Monoclinic CaMgSe2 from first principles

CaMgSe2 was built from MgSe (P63mc) by replacing 50% of the Mg by Ca in an ordered pattern.

Method
r2SCAN: meta-GGA DFT (our DFT code), gave the structure
HSE06: hybrid DFT (VASP), at the r2SCAN geometry
PBEsol: plane-wave DFT (our DFT code), relaxed for itself
MACE-MPA-0: machine-learned potential, relaxed for itself

Computing times, on virtual CPUs of a shared AMD EPYC server
Method | k-points | One run
r2SCAN (our DFT code) | 6×6×6 | 94 s on 1 CPU
PBEsol (our DFT code) | 6×6×6 | 75 s on 1 CPU
r2SCAN+D3(BJ) (our DFT code) | 6×6×6 | 51 s on 1 CPU
TASK (GPAW) | 6×6×6 | not given
HSE06 (VASP) | 4×4×4 | not given
HSE03 (our DFT code) | 4×4×4 | 48 s on 2 CPUs
MACE-MPA-0 | n/a | under 1 s on 1 CPU
One run is the wall time to compute the 8-atom cell from scratch, at fixed geometry with those k-points, plus any analysis of its bands, orbitals and charges, which differs between methods.

The cell's proportions changed by 37% as it relaxed.

Structure
{"space_group": "C2/m (No. 12)", "abc_angstrom": [14.153, 4.665, 8.405], "angles": [90, 126.16, 90], "sites": [["Ca", "4i", 0.1244, 0, 0.7875], ["Mg", "4i", 0.6248, 0, 0.2886], ["Se", "4i", 0.3792, 0, 0.0257], ["Se", "4i", 0.1305, 0, 0.4493]]}

Ca has 5 Se at 2.83 to 2.92 Å; Mg has 5 Se at 2.61 to 2.81 Å.

Stability
At 0 K, r2SCAN finds no imaginary vibration at the zone centre.

Properties
Band gap (eV): r2SCAN gives 2.68, HSE06 gives 2.99, PBEsol gives 2.07
Formation energy (eV/atom): r2SCAN gives −1.777, PBEsol gives −1.530, MACE-MPA-0 gives −1.546
Volume per atom (Å³): r2SCAN gives 28.00, PBEsol gives 27.48, MACE-MPA-0 gives 28.48
Mean static permittivity: r2SCAN gives 9.4, PBEsol gives 9.6
Bulk modulus (GPa): PBEsol gives 44, MACE-MPA-0 gives 41
Harmonic-mean electron mass (m_e): r2SCAN gives 0.264, PBEsol gives 0.232
Harmonic-mean hole mass (m_e): r2SCAN gives 0.45, PBEsol gives 0.39

In r2SCAN the gap is direct in this ordered cell; the valence edge is mainly Se p. TASK in the program GPAW disagrees on the harmonic-mean electron mass, giving 0.614 m_e.